Relaxed structures: SnGe5Si2

In SnGe5Si2, one Sn atom in 4 was replaced by In, Sb or Pb. All runs used one cell of 32 atoms, in which the atoms and the lattice relaxed.

SnGe5Si2 (Pmm2), relaxed in LDA (VASP):
{"group": "Pmm2", "cell": {"a": 4.031, "b": 8.051, "c": 5.705}, "sites": [["Ge", "1c", 0.5, 0, 0.2329], ["Ge", "2g", 0, 0.2354, 0.7439], ["Ge", "2h", 0.5, 0.2438, 0.4975], ["Si", "1a", 0, 0, 0.9962], ["Si", "1d", 0.5, 0.5, 0.2806], ["Sn", "1b", 0, 0.5, 0.0075]]}

SnGe5Si2 (Pmm2), relaxed in r2SCAN+rVV10+SOC (our DFT code):
{"group": "Pmm2", "cell": {"a": 4.034, "b": 8.062, "c": 5.71}, "sites": [["Ge", "1c", 0.5, 0, 0.2331], ["Ge", "2g", 0, 0.2352, 0.7438], ["Ge", "2h", 0.5, 0.2438, 0.4976], ["Si", "1a", 0, 0, 0.9959], ["Si", "1d", 0.5, 0.5, 0.2806], ["Sn", "1b", 0, 0.5, 0.0077]]}

SnGe5Si2 (Pmm2), relaxed in HISS (our DFT code):
{"group": "Pmm2", "cell": {"a": 4.025, "b": 8.043, "c": 5.697}, "sites": [["Ge", "1c", 0.5, 0, 0.2338], ["Ge", "2g", 0, 0.2358, 0.7439], ["Ge", "2h", 0.5, 0.244, 0.4977], ["Si", "1a", 0, 0, 0.9958], ["Si", "1d", 0.5, 0.5, 0.2795], ["Sn", "1b", 0, 0.5, 0.0077]]}

SnGe5Si2 (Pmm2), relaxed in HSE06 (our DFT code):
{"group": "Pmm2", "cell": {"a": 4.051, "b": 8.096, "c": 5.732}, "sites": [["Ge", "1c", 0.5, 0, 0.2331], ["Ge", "2g", 0, 0.2357, 0.744], ["Ge", "2h", 0.5, 0.2441, 0.4976], ["Si", "1a", 0, 0, 0.9956], ["Si", "1d", 0.5, 0.5, 0.2797], ["Sn", "1b", 0, 0.5, 0.0084]]}

In substituting for Sn in SnGe5Si2 (Pmm2), 1 in 4, relaxed in r2SCAN (our DFT code):
{"group": "Fmm2", "cell": {"a": 16.097, "b": 16.193, "c": 11.506}, "sites": [["Ge", "8c", 0, 0.131, 0.6229], ["Ge", "8c", 0, 0.1325, 0.1221], ["Ge", "16e", 0.1242, 0.1288, 0.4982], ["Ge", "16e", 0.1249, 0.2496, 0.8661], ["Ge", "16e", 0.1255, 0.1277, 0.9988], ["Ge", "16e", 0.2493, 0.1326, 0.6224], ["In", "4a", 0, 0, 0.7521], ["Si", "8b", 0.25, 0.25, 0.248], ["Si", "8c", 0, 0.2494, 0.7464], ["Si", "8d", 0.1237, 0, 0.8922], ["Si", "8d", 0.1251, 0, 0.3914], ["Sn", "4a", 0, 0, 0.2528], ["Sn", "8d", 0.2488, 0, 0.7537]]}

In substituting for Sn in SnGe5Si2 (Pmm2), 1 in 4, relaxed in PBEsol (our DFT code):
{"group": "Fmm2", "cell": {"a": 16.08, "b": 16.169, "c": 11.49}, "sites": [["Ge", "8c", 0, 0.1308, 0.6231], ["Ge", "8c", 0, 0.1325, 0.122], ["Ge", "16e", 0.1241, 0.1288, 0.4982], ["Ge", "16e", 0.1249, 0.2496, 0.866], ["Ge", "16e", 0.1256, 0.1277, 0.9987], ["Ge", "16e", 0.2493, 0.1325, 0.6224], ["In", "4a", 0, 0, 0.7522], ["Si", "8b", 0.25, 0.25, 0.2482], ["Si", "8c", 0, 0.2494, 0.7465], ["Si", "8d", 0.1234, 0, 0.8918], ["Si", "8d", 0.1251, 0, 0.3914], ["Sn", "4a", 0, 0, 0.2529], ["Sn", "8d", 0.2488, 0, 0.754]]}

In substituting for Sn in SnGe5Si2 (Pmm2), 1 in 4, relaxed in HSE06 (our DFT code):
{"group": "Fmm2", "cell": {"a": 16.119, "b": 16.207, "c": 11.514}, "sites": [["Ge", "8c", 0, 0.131, 0.6228], ["Ge", "8c", 0, 0.1322, 0.1222], ["Ge", "16e", 0.1242, 0.1287, 0.4981], ["Ge", "16e", 0.1249, 0.2496, 0.8661], ["Ge", "16e", 0.1255, 0.1276, 0.9988], ["Ge", "16e", 0.2493, 0.1324, 0.6225], ["In", "4a", 0, 0, 0.7521], ["Si", "8b", 0.25, 0.25, 0.248], ["Si", "8c", 0, 0.2495, 0.7464], ["Si", "8d", 0.1238, 0, 0.8919], ["Si", "8d", 0.1251, 0, 0.3911], ["Sn", "4a", 0, 0, 0.253], ["Sn", "8d", 0.2489, 0, 0.754]]}

Sb substituting for Sn in SnGe5Si2 (Pmm2), 1 in 4, relaxed in r2SCAN (our DFT code):
{"group": "Fmm2", "cell": {"a": 16.203, "b": 16.228, "c": 11.464}, "sites": [["Ge", "8d", 0.1329, 0, 0.3777], ["Ge", "8d", 0.1353, 0, 0.8805], ["Ge", "16e", 0.1277, 0.1261, 0.0016], ["Ge", "16e", 0.1289, 0.1242, 0.5012], ["Ge", "16e", 0.1324, 0.2496, 0.3782], ["Ge", "16e", 0.2498, 0.1252, 0.1337], ["Sb", "4a", 0, 0, 0.7454], ["Si", "8b", 0.25, 0.25, 0.2523], ["Si", "8c", 0, 0.1254, 0.1097], ["Si", "8c", 0, 0.1258, 0.608], ["Si", "8d", 0.2496, 0, 0.25], ["Sn", "4a", 0, 0, 0.2457], ["Sn", "8c", 0, 0.2498, 0.7467]]}

Sb substituting for Sn in SnGe5Si2 (Pmm2), 1 in 4, relaxed in PBEsol (our DFT code):
{"group": "Fmm2", "cell": {"a": 16.177, "b": 16.206, "c": 11.451}, "sites": [["Ge", "8d", 0.133, 0, 0.3776], ["Ge", "8d", 0.1353, 0, 0.8805], ["Ge", "16e", 0.1277, 0.1262, 0.0017], ["Ge", "16e", 0.129, 0.1242, 0.5013], ["Ge", "16e", 0.1324, 0.2495, 0.3783], ["Ge", "16e", 0.2498, 0.1253, 0.1338], ["Sb", "4a", 0, 0, 0.7456], ["Si", "8b", 0.25, 0.25, 0.2522], ["Si", "8c", 0, 0.1254, 0.1098], ["Si", "8c", 0, 0.1258, 0.6079], ["Si", "8d", 0.2496, 0, 0.2496], ["Sn", "4a", 0, 0, 0.2457], ["Sn", "8c", 0, 0.2498, 0.7468]]}

Sb substituting for Sn in SnGe5Si2 (Pmm2), 1 in 4, relaxed in HSE06 (our DFT code):
{"group": "Fmm2", "cell": {"a": 16.215, "b": 16.251, "c": 11.474}, "sites": [["Ge", "8d", 0.1327, 0, 0.3775], ["Ge", "8d", 0.1349, 0, 0.8803], ["Ge", "16e", 0.1275, 0.1262, 0.0015], ["Ge", "16e", 0.1288, 0.1242, 0.5012], ["Ge", "16e", 0.1322, 0.2495, 0.3782], ["Ge", "16e", 0.2498, 0.1252, 0.1337], ["Sb", "4a", 0, 0, 0.7453], ["Si", "8b", 0.25, 0.25, 0.2523], ["Si", "8c", 0, 0.1254, 0.1102], ["Si", "8c", 0, 0.1256, 0.6085], ["Si", "8d", 0.2497, 0, 0.25], ["Sn", "4a", 0, 0, 0.2455], ["Sn", "8c", 0, 0.2498, 0.7466]]}

Pb substituting for Sn in SnGe5Si2 (Pmm2), 1 in 4, relaxed in r2SCAN (our DFT code):
{"group": "Fmm2", "cell": {"a": 16.204, "b": 16.217, "c": 11.482}, "sites": [["Ge", "8d", 0.132, 0, 0.378], ["Ge", "8d", 0.1348, 0, 0.8808], ["Ge", "16e", 0.1282, 0.1253, 0.5005], ["Ge", "16e", 0.1284, 0.1253, 0.0019], ["Ge", "16e", 0.1325, 0.2498, 0.8776], ["Ge", "16e", 0.2498, 0.1252, 0.6339], ["Pb", "4a", 0, 0, 0.7464], ["Si", "8b", 0.25, 0.25, 0.2522], ["Si", "8c", 0, 0.1247, 0.1097], ["Si", "8c", 0, 0.1272, 0.6073], ["Si", "8d", 0.2494, 0, 0.2522], ["Sn", "4a", 0, 0, 0.2458], ["Sn", "8c", 0, 0.2496, 0.2459]]}

Pb substituting for Sn in SnGe5Si2 (Pmm2), 1 in 4, relaxed in PBEsol (our DFT code):
{"group": "Fmm2", "cell": {"a": 16.185, "b": 16.197, "c": 11.474}, "sites": [["Ge", "8d", 0.132, 0, 0.3779], ["Ge", "8d", 0.1349, 0, 0.8808], ["Ge", "16e", 0.1283, 0.1253, 0.5006], ["Ge", "16e", 0.1284, 0.1254, 0.002], ["Ge", "16e", 0.1325, 0.2498, 0.8776], ["Ge", "16e", 0.2498, 0.1252, 0.634], ["Pb", "4a", 0, 0, 0.7465], ["Si", "8b", 0.25, 0.25, 0.252], ["Si", "8c", 0, 0.1247, 0.1096], ["Si", "8c", 0, 0.1272, 0.6072], ["Si", "8d", 0.2494, 0, 0.252], ["Sn", "4a", 0, 0, 0.2459], ["Sn", "8c", 0, 0.2495, 0.2459]]}

Pb substituting for Sn in SnGe5Si2 (Pmm2), 1 in 4, relaxed in LDA (VASP):
{"group": "Fmm2", "cell": {"a": 16.133, "b": 16.145, "c": 11.439}, "sites": [["Ge", "8d", 0.1319, 0, 0.3779], ["Ge", "8d", 0.1351, 0, 0.881], ["Ge", "16e", 0.1284, 0.1254, 0.5005], ["Ge", "16e", 0.1285, 0.1254, 0.0021], ["Ge", "16e", 0.1325, 0.2498, 0.8775], ["Ge", "16e", 0.2497, 0.1252, 0.6339], ["Pb", "4a", 0, 0, 0.7472], ["Si", "8b", 0.25, 0.25, 0.2519], ["Si", "8c", 0, 0.1247, 0.1096], ["Si", "8c", 0, 0.1275, 0.6068], ["Si", "8d", 0.2494, 0, 0.2519], ["Sn", "4a", 0, 0, 0.2462], ["Sn", "8c", 0, 0.2495, 0.2463]]}

Pb substituting for Sn in SnGe5Si2 (Pmm2), 1 in 4, relaxed in r2SCAN+rVV10+SOC (our DFT code):
{"group": "Fmm2", "cell": {"a": 16.146, "b": 16.157, "c": 11.442}, "sites": [["Ge", "8d", 0.132, 0, 0.378], ["Ge", "8d", 0.1347, 0, 0.8806], ["Ge", "16e", 0.1283, 0.1253, 0.5006], ["Ge", "16e", 0.1284, 0.1253, 0.0018], ["Ge", "16e", 0.1325, 0.2498, 0.8778], ["Ge", "16e", 0.2498, 0.1252, 0.6338], ["Pb", "4a", 0, 0, 0.7465], ["Si", "8b", 0.25, 0.25, 0.252], ["Si", "8c", 0, 0.1247, 0.1097], ["Si", "8c", 0, 0.1269, 0.6075], ["Si", "8d", 0.2495, 0, 0.252], ["Sn", "4a", 0, 0, 0.246], ["Sn", "8c", 0, 0.2496, 0.2461]]}

Pb substituting for Sn in SnGe5Si2 (Pmm2), 1 in 4, relaxed in HISS (our DFT code):
{"group": "Fmm2", "cell": {"a": 16.108, "b": 16.119, "c": 11.414}, "sites": [["Ge", "8d", 0.1318, 0, 0.378], ["Ge", "8d", 0.1343, 0, 0.8804], ["Ge", "16e", 0.1282, 0.1253, 0.5005], ["Ge", "16e", 0.1283, 0.1253, 0.0017], ["Ge", "16e", 0.1323, 0.2498, 0.8777], ["Ge", "16e", 0.2498, 0.1252, 0.6334], ["Pb", "4a", 0, 0, 0.7465], ["Si", "8b", 0.25, 0.25, 0.2521], ["Si", "8c", 0, 0.1247, 0.1103], ["Si", "8c", 0, 0.1269, 0.6082], ["Si", "8d", 0.2495, 0, 0.2521], ["Sn", "4a", 0, 0, 0.246], ["Sn", "8c", 0, 0.2496, 0.2461]]}

Pb substituting for Sn in SnGe5Si2 (Pmm2), 1 in 4, relaxed in HSE06 (our DFT code):
{"group": "Fmm2", "cell": {"a": 16.216, "b": 16.229, "c": 11.485}, "sites": [["Ge", "8d", 0.1318, 0, 0.3779], ["Ge", "8d", 0.1345, 0, 0.8805], ["Ge", "16e", 0.1281, 0.1253, 0.5006], ["Ge", "16e", 0.1282, 0.1253, 0.0018], ["Ge", "16e", 0.1323, 0.2498, 0.8776], ["Ge", "16e", 0.2498, 0.1252, 0.6337], ["Pb", "4a", 0, 0, 0.7462], ["Si", "8b", 0.25, 0.25, 0.2522], ["Si", "8c", 0, 0.1247, 0.1101], ["Si", "8c", 0, 0.127, 0.6079], ["Si", "8d", 0.2495, 0, 0.2522], ["Sn", "4a", 0, 0, 0.2457], ["Sn", "8c", 0, 0.2495, 0.2457]]}
